Relaxed structures: Si2N2O

In Si2N2O, one Si atom in 12 was replaced by Na or Rh. All runs used one cell of 30 atoms, in which the atoms and the lattice relaxed.

Na substituting for Si in Si2N2O (Cmc21), 1 in 12, spin-polarized, relaxed in r2SCAN (VASP):
30
Lattice="-4.415 2.6904 -4.8141 4.5928 2.8183 -4.9096 -0.0248 -5.5112 -4.8642" pbc="T T T"
Si 1.774 -0.825 -12.169
Si -1.372 -0.913 -12.109
O 0.209 -1.184 -11.883
Si 1.733 0.876 -9.776
Si 2.859 -1.984 -9.664
Si -1.35 0.726 -9.682
O 0.186 1.307 -9.605
O 4.219 -1.392 -9.012
N -1.617 -0.752 -8.963
N 1.909 -0.689 -8.977
Si -1.443 -0.919 -7.328
Si 1.69 -0.834 -7.253
Si -2.779 1.785 -7.251
Si 3.07 1.904 -7.27
O 0.141 -1.234 -6.891
N -2.397 3.364 -6.703
N 2.619 -2.097 -6.552
N -2.355 -2.166 -6.502
N -1.843 0.565 -6.497
N 2.092 0.677 -6.531
N 2.712 3.421 -6.5
Na 0.598 -3.207 -5.708
Si -1.462 0.725 -4.842
Si 1.678 0.758 -4.849
O 0.1 1.093 -4.606
N -1.871 -0.781 -4.056
N 2.003 -0.776 -4.138
N -2.485 1.863 -4.077
N 2.593 2.005 -4.1
O 0.058 -1.226 -2.178

Na substituting for Si in Si2N2O (Cmc21), 1 in 12, spin-polarized, relaxed in PBEsol (VASP):
30
Lattice="-4.4409 2.685 -4.812 4.6382 2.8072 -4.9274 -0.0109 -5.513 -4.8821" pbc="T T T"
Si 1.791 -0.836 -12.201
Si -1.363 -0.942 -12.146
O 0.227 -1.21 -11.896
Si 1.753 0.853 -9.786
Si 2.966 -1.966 -9.672
Si -1.334 0.747 -9.719
O 0.201 1.322 -9.62
O 4.413 -1.587 -9.086
N -1.573 -0.749 -8.967
N 1.944 -0.699 -9.008
Si -1.442 -0.926 -7.303
Si 1.712 -0.839 -7.298
Si -2.804 1.8 -7.256
Si 3.1 1.911 -7.279
O 0.152 -1.244 -6.902
N -2.395 3.351 -6.703
N 2.648 -2.106 -6.582
N 2.113 0.673 -6.553
N -2.379 -2.158 -6.504
N -1.863 0.565 -6.508
N 2.744 3.43 -6.511
Na 0.612 -3.264 -5.759
Si 1.685 0.761 -4.869
Si -1.476 0.743 -4.847
O 0.1 1.083 -4.625
N 2.014 -0.792 -4.158
N -1.899 -0.765 -4.056
N -2.468 1.884 -4.063
N 2.602 2.003 -4.117
O 0.052 -1.228 -2.197

Rh substituting for Si in Si2N2O (Cmc21), 1 in 12, spin-polarized, relaxed in r2SCAN (VASP):
30
Lattice="-4.4558 2.7813 -4.794 4.5636 2.7073 -4.9365 0.1218 -5.5224 -4.885" pbc="T T T"
Si 1.843 -0.874 -12.225
Si -1.325 -0.839 -12.194
O 0.256 -1.102 -11.994
Rh -2.97 -1.893 -9.793
Si 1.702 0.802 -9.779
Si 2.942 -1.923 -9.737
Si -1.43 0.816 -9.747
O 0.139 1.236 -9.589
N 1.889 -0.749 -9.031
N -1.71 -0.683 -8.939
Si -1.446 -0.872 -7.256
Si 1.679 -0.88 -7.329
Si -2.766 1.871 -7.302
Si 3.048 1.89 -7.317
O 0.125 -1.159 -6.946
N 2.618 -2.157 -6.619
N 2.13 0.623 -6.584
N -2.232 3.34 -6.618
N 2.612 3.394 -6.554
N -2.374 -2.093 -6.493
N -1.891 0.621 -6.52
Si -1.483 0.792 -4.859
Si 1.684 0.768 -4.921
O 0.107 1.094 -4.685
O -0.173 -4.037 -4.309
N 2.034 -0.768 -4.193
N 2.588 2.034 -4.176
N -1.874 -0.708 -4.064
N -2.424 1.993 -4.069
O 0.093 -1.038 -2.145

Rh substituting for Si in Si2N2O (Cmc21), 1 in 12, spin-polarized, relaxed in PBEsol (VASP):
30
Lattice="-4.4808 2.7949 -4.8067 4.5712 2.711 -4.9385 0.1222 -5.5453 -4.8952" pbc="T T T"
Si 1.836 -0.883 -12.251
Si -1.347 -0.847 -12.21
O 0.243 -1.117 -12.014
Rh -2.998 -1.91 -9.802
Si 2.949 -1.935 -9.757
Si -1.454 0.816 -9.763
Si 1.694 0.798 -9.793
O 0.124 1.23 -9.593
N 1.896 -0.757 -9.045
N -1.753 -0.687 -8.959
Si -1.462 -0.877 -7.276
Si 1.679 -0.888 -7.339
Si -2.787 1.881 -7.31
Si 3.048 1.892 -7.327
O 0.116 -1.171 -6.961
N 2.625 -2.167 -6.63
N 2.129 0.619 -6.593
N -2.253 3.35 -6.61
N 2.607 3.401 -6.567
N -2.388 -2.104 -6.507
N -1.906 0.622 -6.536
Si -1.491 0.796 -4.872
Si 1.686 0.769 -4.925
O 0.103 1.101 -4.686
O -0.16 -4.038 -4.34
N 2.04 -0.769 -4.194
N 2.595 2.041 -4.178
N -1.888 -0.708 -4.077
N -2.432 2.01 -4.091
O 0.089 -1.048 -2.144
